Relaxed structures: CaSiO3

In CaSiO3, one Si atom in 6 (site 1 of 2) was replaced by Ga, In or Bi. All runs used one cell of 30 atoms, in which the atoms and the lattice relaxed.

CaSiO3 (C2/c), relaxed in r2SCAN:
{"group": "C2/c", "cell": {"a": 11.806, "b": 6.846, "c": 10.513, "beta": 111.26}, "sites": [["Ca", "4c", 0.25, 0.25, 0], ["Ca", "8f", 0.0869, 0.2407, 0.499], ["O", "4e", 0, 0.3581, 0.25], ["O", "8f", 0.0499, 0.0558, 0.8948], ["O", "8f", 0.1116, 0.3061, 0.7477], ["O", "8f", 0.1277, 0.4043, 0.096], ["O", "8f", 0.2293, 0.3989, 0.3877], ["Si", "4e", 0, 0.1593, 0.75], ["Si", "8f", 0.1281, 0.4528, 0.2447]]}

Ga substituting for Si (site 1 of 2) in CaSiO3 (C2/c), 1 in 6, spin-polarized, relaxed in r2SCAN:
30
Lattice="5.9481 -3.4381 0.0019 5.9481 3.4381 0.0019 -3.834 0 9.8372" pbc="T T T"
Ca 2.95 1.684 0.013
Ca 7.001 1.76 0.005
O 10.923 -0.367 0.792
O 7.069 -0.675 0.938
O 2.824 -0.751 1.104
Si 6.544 -0.299 2.409
O 4.99 -0.915 2.461
Si 3.435 -0.299 2.514
O 3.499 1.341 2.453
O 6.48 1.341 2.469
Ga 4.99 2.467 2.461
O 7.155 -0.751 3.818
O 2.91 -0.675 3.985
O -0.944 -0.367 4.131
Ca 5.141 -1.696 4.924
Ca 7.029 1.684 4.91
Ca 2.978 1.76 4.917
O 5.208 0.641 5.891
O 8.892 0.357 5.976
O 0.912 0.683 6.021
O 4.394 -1.345 7.314
Si 4.605 0.309 7.328
Si 3.073 -2.354 7.38
O 1.751 -1.345 7.445
Si 1.54 0.309 7.431
O 3.073 0.956 7.38
O 5.233 0.683 8.739
O -2.747 0.357 8.784
O 0.937 0.641 8.869
Ca 1.004 -1.696 9.836

Ga substituting for Si (site 1 of 2) in CaSiO3 (C2/c), 1 in 6, spin-polarized, relaxed in PBEsol:
30
Lattice="5.9316 -3.4268 -0.0007 5.9316 3.4268 -0.0007 -3.8277 0 9.839" pbc="T T T"
Ca 4.828 -1.713 0.013
Ca 8.905 -1.688 0.015
Ca 6.953 1.775 0.018
O 4.97 3.04 0.775
O 7.045 -0.671 0.92
O 2.815 -0.785 1.096
Si 6.532 -0.308 2.409
O 3.468 1.336 2.432
O 4.975 -0.94 2.459
Si 3.417 -0.308 2.51
O 6.481 1.336 2.486
Ga 4.975 2.468 2.459
O 7.134 -0.785 3.822
O 2.905 -0.671 3.998
O 4.98 3.04 4.144
Ca 1.044 -1.688 4.903
Ca 5.122 -1.713 4.905
Ca 2.997 1.775 4.9
O 5.194 0.654 5.874
O 8.842 0.359 5.961
O 0.9 0.666 6.012
O 4.394 -1.345 7.288
Si 4.594 0.316 7.32
Si 3.061 -2.349 7.379
Si 1.528 0.316 7.437
O 3.061 0.978 7.379
O 1.728 -1.345 7.469
O 5.222 0.666 8.745
O -2.72 0.359 8.796
O 0.928 0.654 8.883

In substituting for Si (site 1 of 2) in CaSiO3 (C2/c), 1 in 6, spin-polarized, relaxed in r2SCAN:
30
Lattice="5.9966 -3.4041 0.0195 5.9966 3.4041 0.0195 -3.836 0 9.9736" pbc="T T T"
Ca 7.082 1.703 0.034
O 11.131 -0.364 0.603
O 7.108 -0.631 0.985
O 2.867 -0.853 1.167
O 3.496 1.332 2.386
O 5.038 -0.925 2.513
Si 3.474 -0.296 2.546
Si 6.601 -0.296 2.48
In 5.038 2.744 2.513
O 6.579 1.332 2.64
O 7.208 -0.853 3.859
O 2.967 -0.631 4.041
O -1.055 -0.364 4.423
Ca 1.11 -1.698 5.001
Ca 2.993 1.703 4.992
Ca 5.282 -1.621 5.061
O 5.306 0.643 6.034
O 8.853 0.315 6.126
O 0.981 0.623 6.122
O 4.43 -1.354 7.345
Si 4.652 0.3 7.446
Si 3.12 -2.364 7.5
O 3.12 0.941 7.5
Si 1.587 0.3 7.553
O 1.809 -1.354 7.654
O -2.614 0.315 8.874
O 5.258 0.623 8.877
O 0.933 0.643 8.966
Ca 0.958 -1.621 9.938
Ca 5.129 -1.698 9.999

In substituting for Si (site 1 of 2) in CaSiO3 (C2/c), 1 in 6, spin-polarized, relaxed in PBEsol:
30
Lattice="5.9736 -3.3944 0.0091 5.9736 3.3944 0.0091 -3.8387 0 9.9741" pbc="T T T"
Ca 8.946 -1.673 0.015
Ca 7.038 1.711 0.026
O 11.061 -0.372 0.58
O 7.075 -0.635 0.955
O 2.849 -0.856 1.15
O 3.453 1.335 2.384
O 5.014 -0.939 2.503
Si 3.447 -0.299 2.543
Si 6.581 -0.299 2.462
In 5.014 2.744 2.503
O 6.574 1.335 2.621
O 7.179 -0.856 3.856
O 2.953 -0.635 4.05
O -1.033 -0.372 4.425
Ca 1.082 -1.673 4.99
Ca 5.243 -1.624 5.035
Ca 2.99 1.711 4.979
O 5.278 0.647 6.009
O 8.792 0.31 6.097
O 0.961 0.619 6.103
O 4.415 -1.358 7.321
Si 4.628 0.301 7.431
Si 3.095 -2.367 7.49
Si 1.561 0.301 7.548
O 3.095 0.959 7.49
O 1.774 -1.358 7.658
O -2.603 0.31 8.882
O 5.228 0.619 8.876
O 0.911 0.647 8.97
Ca 0.947 -1.624 9.944

Bi substituting for Si (site 1 of 2) in CaSiO3 (C2/c), 1 in 6, spin-polarized, relaxed in r2SCAN:
30
Lattice="5.9271 -3.4015 -0.005 5.9271 3.4015 -0.005 -3.8321 0 10.1737" pbc="T T T"
O 4.893 2.872 0.488
O 7.065 -0.708 1.026
O 2.815 -0.681 1.156
O 4.969 -0.909 2.538
Si 6.521 -0.28 2.482
O 6.458 1.368 2.474
Bi 4.969 2.846 2.538
Si 3.417 -0.28 2.595
O 3.48 1.368 2.603
O 7.124 -0.681 3.921
O 2.873 -0.708 4.051
O 5.045 2.872 4.589
Ca 7.033 1.563 5.107
Ca 2.928 1.711 5.132
Ca 5.078 -1.683 5.226
O 5.197 0.567 6.143
O 2.977 -3.048 6.202
O 0.922 0.772 6.26
Si 3.053 -2.347 7.625
O 1.726 -1.338 7.618
O 4.38 -1.338 7.632
Si 4.586 0.316 7.595
O 3.053 0.951 7.625
Si 1.52 0.316 7.655
O 3.129 -3.048 9.049
O 5.184 0.772 8.991
O 0.909 0.567 9.108
Ca 1.028 -1.683 10.025
Ca -0.927 1.563 10.144
Ca 3.178 1.711 10.119

Bi substituting for Si (site 1 of 2) in CaSiO3 (C2/c), 1 in 6, spin-polarized, relaxed in PBEsol:
30
Lattice="5.9174 -3.3886 -0.0049 5.9174 3.3886 -0.0049 -3.8256 0 10.1526" pbc="T T T"
O 4.888 2.871 0.479
O 7.054 -0.709 1.01
O 2.812 -0.686 1.137
O 4.961 -0.933 2.533
Si 6.518 -0.287 2.478
O 6.468 1.37 2.475
Bi 4.961 2.842 2.533
Si 3.404 -0.287 2.589
O 3.454 1.37 2.592
O 7.11 -0.686 3.93
O 2.868 -0.709 4.057
O 5.034 2.871 4.587
Ca 7.02 1.56 5.092
Ca 2.922 1.704 5.118
Ca 5.073 -1.671 5.215
O 5.195 0.572 6.117
O 8.878 0.346 6.17
O 0.921 0.77 6.231
Si 3.048 -2.348 7.61
O 1.709 -1.342 7.612
O 4.387 -1.342 7.607
Si 1.512 0.321 7.641
Si 4.585 0.321 7.579
O 3.048 0.967 7.61
O -2.781 0.346 9.049
O 5.175 0.77 8.988
O 0.902 0.572 9.102
Ca 1.023 -1.671 10.004
Ca -0.924 1.56 10.127
Ca 3.174 1.704 10.101
